Relaxed structures: Co2ZrSi2

One point defect at a time was put into strained Co2ZrSi2: Si vacancy; Co vacancy; Zr vacancy. The perfect cell has 25 atoms. Its lattice was held, and the atoms relaxed.

Co2ZrSi2 (Fmmm), under -1% of biaxial strain in the (110) plane (on the ordered crystal's own axes), relaxed in PBE:
{"group": "Fmmm", "cell": {"a": 5.239, "b": 5.324, "c": 9.578}, "sites": [["Co", "8f", 0.25, 0.25, 0.25], ["Si", "8i", 0, 0, 0.3779], ["Zr", "4a", 0, 0, 0]]}

A neutral Si vacancy in Co2ZrSi2 (Fmmm), under -1% of biaxial strain in the (110) plane (on the ordered crystal's own axes), 25-atom cell, relaxed in PBE:
24
Lattice="-5.2386 4.7888 -2.6619 5.2386 4.7888 2.6619 2.6193 4.7888 -5.3238" pbc="T T T"
Zr -0.002 9.599 -5.37
Zr 2.621 4.81 -5.278
Si 0.001 5.984 -5.288
Si -2.619 8.391 -5.29
Si 2.583 8.387 -5.327
Co 3.929 7.187 -3.993
Co 3.929 11.974 -3.993
Co -1.241 7.277 -3.926
Co 1.237 7.277 -3.927
Co 1.306 11.914 -3.949
Zr 0 4.763 -2.662
Si -2.578 5.991 -2.665
Si 2.578 5.991 -2.659
Si 5.275 8.387 -2.659
Zr 2.656 9.58 -2.662
Si 0 10.53 -2.662
Co -1.306 2.337 -1.375
Co -1.237 7.277 -1.396
Co 1.241 7.277 -1.398
Co 1.271 2.339 -1.337
Co 3.967 7.128 -1.325
Zr 2.583 4.791 0
Si -0.001 5.984 -0.036
Si 2.619 8.391 -0.034

A neutral Co vacancy in Co2ZrSi2 (Fmmm), under -1% of biaxial strain in the (110) plane (on the ordered crystal's own axes), 25-atom cell, relaxed in PBE:
24
Lattice="-5.2386 4.7888 -2.6619 5.2386 4.7888 2.6619 2.6193 4.7888 -5.3238" pbc="T T T"
Zr 0.016 9.586 -5.351
Si -0.148 6.113 -5.193
Si -2.485 8.253 -5.178
Co 3.93 11.995 -4.062
Co 1.371 7.16 -3.992
Co 3.974 7.163 -3.999
Co 1.316 11.993 -3.945
Si -2.471 6.113 -2.792
Si -0.134 8.253 -2.808
Si 2.647 5.906 -2.654
Zr 2.589 9.565 -2.677
Zr 0.031 4.776 -2.646
Si 5.232 8.462 -2.631
Co 1.303 7.204 -1.379
Co -1.355 2.375 -1.325
Co 1.248 2.371 -1.332
Co -1.31 7.207 -1.261
Co 3.929 7.183 -1.331
Zr 0 0.008 0
Si 0 3.607 0
Zr 2.604 4.797 0.027
Si 5.21 5.906 -0.008
Si 0 5.968 0
Si 2.626 8.462 -0.031

A neutral Zr vacancy in Co2ZrSi2 (Fmmm), under -1% of biaxial strain in the (110) plane (on the ordered crystal's own axes), 25-atom cell, relaxed in PBE:
{"group": "C2/m", "cell": {"a": 11.752, "b": 9.578, "c": 8.297, "beta": 134.35}, "sites": [["Co", "4h", 0, 0.2496, 0.5], ["Co", "8j", 0.1015, 0.2539, 0.3037], ["Co", "8j", 0.2028, 0.2542, 0.1019], ["Si", "4g", 0, 0.3774, 0], ["Si", "8j", 0.0968, 0.1224, 0.8039], ["Si", "8j", 0.2057, 0.3776, 0.6085], ["Zr", "4i", 0.0996, 0.5, 0.7984], ["Zr", "4i", 0.1983, 0, 0.5992]]}
